Computed properties of AgScSnO4 (I-4)

AgScSnO4 was built from AgAlGeO4 (I-4) by replacing Al by Sc, then replacing Ge by Sn.

Method
Our DFT code relaxed the cell in HSE06, with our DFT code's soft PAW datasets, plane waves to 420 eV, Gaussian smearing of 0.1 eV. That geometry also served for SCAN (VASP). A copy was also relaxed with r2SCAN (our DFT code) and the machine-learned potential SevenNet-l3i5.

Computing times, on virtual CPUs of a shared AMD EPYC server
Method | k-points | One run
HSE06 (our DFT code) | 9×9×9 | 82 s on 12 CPUs
HSE06 (VASP) | 3×3×3 | not given
r2SCAN (our DFT code) | 9×9×9 | 2.1 min on 1 CPU
SCAN (VASP) | 9×9×9 | not given
MS1 (VASP) | 9×9×9 | not given
SevenNet-l3i5 | n/a | under 1 s on 1 CPU
One run is the wall time to compute the 7-atom cell from scratch, at fixed geometry with those k-points, plus any analysis of its bands, orbitals and charges, which differs between methods. Semilocal runs correct the energies, forces and stresses of HSE06 (VASP) for a coarse k-mesh, and a single run's time leaves them out.

Properties
Property | Method and value
Band gap (eV) | HSE06 gives 3.08, r2SCAN gives 1.74, SCAN gives 1.74
Formation energy (eV/atom) | HSE06 gives −1.812, r2SCAN gives −1.888, SevenNet-l3i5 gives −1.743
Volume per atom (Å³) | HSE06 gives 18.28, r2SCAN gives 17.94, SevenNet-l3i5 gives 18.67
Bulk modulus (GPa) | SevenNet-l3i5 gives 45
Harmonic-mean electron mass (m_e) | r2SCAN gives 0.552
Highest TO phonon at Γ (cm⁻¹) | SevenNet-l3i5 gives 708

In HSE06 the gap is indirect; the conduction edge is mainly Ag s, O s and O p.

Stability
At 0 K, local-orbital WC in the program SIESTA finds no imaginary vibration at the zone centre.

Structure
The crystal is tetragonal (I-4). Its primitive cell in POSCAR format:
AgScSnO4
1.0
-2.6355 2.6355 4.6053
2.6355 -2.6355 4.6053
2.6355 2.6355 -4.6053
O Sc Sn Ag
4 1 1 1
Direct
0.2139 0.6432 0.0964
0.3568 0.4533 0.5708
0.5467 0.1175 0.9036
0.8825 0.7861 0.4292
0.5 0.5 0
0.25 0.75 0.5
0 0 0

Sc has 4 O at 1.98 Å; Ag has 4 O at 2.42 Å; Sn has 4 O at 1.94 Å.